Crystal record: Ru2TaVO8 (Imm2)

Ru2TaVO8 was built from Ti2TaVO8 (Imm2; itself made from TiTaO4 by substitution) by replacing Ti by Ru.

Method
PBEsol: plane-wave DFT (our DFT code), gave the structure
MACE-MPA-0: machine-learned potential, relaxed for itself

Computing times, on virtual CPUs of a shared AMD EPYC server
Method | k-points | One run
PBEsol (our DFT code) | 8×8×8 | 85 s on 1 CPU
r2SCAN (our DFT code) | 8×8×8 | 79 s on 1 CPU
TASK (VASP) | 8×8×8 | not given
HSE06 (our DFT code) | 8×8×8 | 1.9 min on 8 CPUs
MACE-MPA-0 | n/a | under 1 s on 1 CPU
One run is the wall time to compute the 12-atom cell from scratch, at fixed geometry with those k-points, plus any analysis of its bands, orbitals and charges, which differs between methods.

Bulk Ru2TaVO8 was computed without spin, since parallel spins gain little or nothing in it. At its relaxed geometry under PBEsol, an antiparallel start keeps its moments and ends about 5 meV per magnetic atom lower, which may be the k-mesh's error, so whether it is magnetic is left open. The density of states is a broadened average over interpolated bands, and can be 20% or more from the value at the Fermi level itself.

Structure
The crystal is orthorhombic, Imm2 (No. 44), with a = 6.621 Å, b = 6.670 Å, c = 5.661 Å. Its sites are O 4d (0, 0.295, 0.742), 4d (0, 0.282, 0.252), 4c (0.211, 0, 0.493), 4c (0.195, 0, 0.006); Ru 2a (0, 0, 0.739), 2b (0, 1/2, 0.004); V 2a (0, 0, 0.281); Ta 2b (0, 1/2, 0.490).

Properties
Property | Method and value
Formation energy (eV/atom) | PBEsol gives −1.923
Volume per atom (Å³) | PBEsol gives 10.42, MACE-MPA-0 gives 11.12
Bulk modulus (GPa) | PBEsol gives 268, MACE-MPA-0 gives 218
Density of states within 0.4 eV of E_F (states/eV per atom) | PBEsol gives 0.42
Shear modulus (GPa) | PBEsol gives 106, MACE-MPA-0 gives 78
Debye temperature from elasticity (K) | PBEsol gives 576, MACE-MPA-0 gives 500

It has no band gap in PBEsol. PBEsol+DMFT in the program w2dynamics has no result, as it moved more charge than its fixed density allows.

Stability
At 0 K, PBEsol finds no imaginary vibration at the zone centre.